MnFeCo6 (Cmmm)

The starting structure is that of FeCo3 (P4/mmm), with 1/2 of the Fe replaced by Mn in one ordered arrangement.

How was it computed?
We optimised the atoms and lattice with plane-wave PBEsol in our DFT code, keeping the symmetry. We then ran all-electron LDA (FLEUR) on the result. For comparison we relaxed it with the machine-learned potential PET-OMat-S.

Computing times, on virtual CPUs of a shared AMD EPYC server
Method | k-points | One run
PBEsol (our DFT code) | 9×9×16 | 2.1 min on 2 CPUs
LDA (FLEUR) | 9×9×16 | not given
PET-OMat-S | n/a | under 1 s on 1 CPU
PBEsol+DMFT (w2dynamics) | 14×8×8 | not given
One run is the wall time to compute the 8-atom cell from scratch, at fixed geometry with those k-points, plus any analysis of its bands, orbitals and charges, which differs between methods. DMFT's k-points and times are for primitive cells, which can have fewer atoms, and one run covers its bands and all the iterations of its loop.

The formation energy's elemental references include antiferromagnetic fcc Mn. The density of states is a broadened average over interpolated bands, and can be 20% or more from the value at the Fermi level itself. Bulk MnFeCo6 was computed with parallel spins. At its relaxed geometry under PBEsol, the lower of two antiparallel starts ends within 15 meV per magnetic atom, so the true order is left open.

Where are the atoms?
The crystal is orthorhombic (Cmmm). Its primitive cell in extended XYZ format, in Å:
8
Lattice="2.4544 -6.8896 0 2.4544 6.8896 0 0 0 2.4473" pbc="T T T"
Mn 2.454 0 0
Fe 0 0 0
Co 3.686 1.724 1.224
Co 2.454 3.448 0
Co 1.223 -1.724 1.224
Co 1.223 1.724 1.224
Co 2.454 -3.448 0
Co 3.686 -1.724 1.224

What does the calculation predict?
Property | Method and value
Formation energy (eV/atom) | PET-OMat-S gives 0.052
Volume per atom (Å³) | PET-OMat-S gives 10.32
Bulk modulus (GPa) | PET-OMat-S gives 63
Density of states at E_F (states/eV per atom) | LDA gives 1.92

The force field MEAM disagrees on the bulk modulus, giving 192 GPa. r2SCAN in our DFT code has no result, as it relaxes the crystal to another structure. The hybrid HSE06 in our DFT code has no result, as it relaxes the crystal to another structure. Dynamical mean-field theory (PBEsol+DMFT in w2dynamics; U = 7.3 eV and J = 0.88 eV on Co d; U = 6.6 eV and J = 0.82 eV on Fe d; U = 6 eV and J = 0.76 eV on Mn d) describes the paramagnet at 600 K. Such results depend on U and J. The paramagnet is a metal whose quasiparticles are damped, so its mass enhancement is rough. It has a mass enhancement of 2.0 and unscreened d moments of up to 1.3 μB.

What is known of its stability?
At 0 K, PBEsol finds no imaginary vibration at the zone centre. In PBEsol it is unstable against its elements.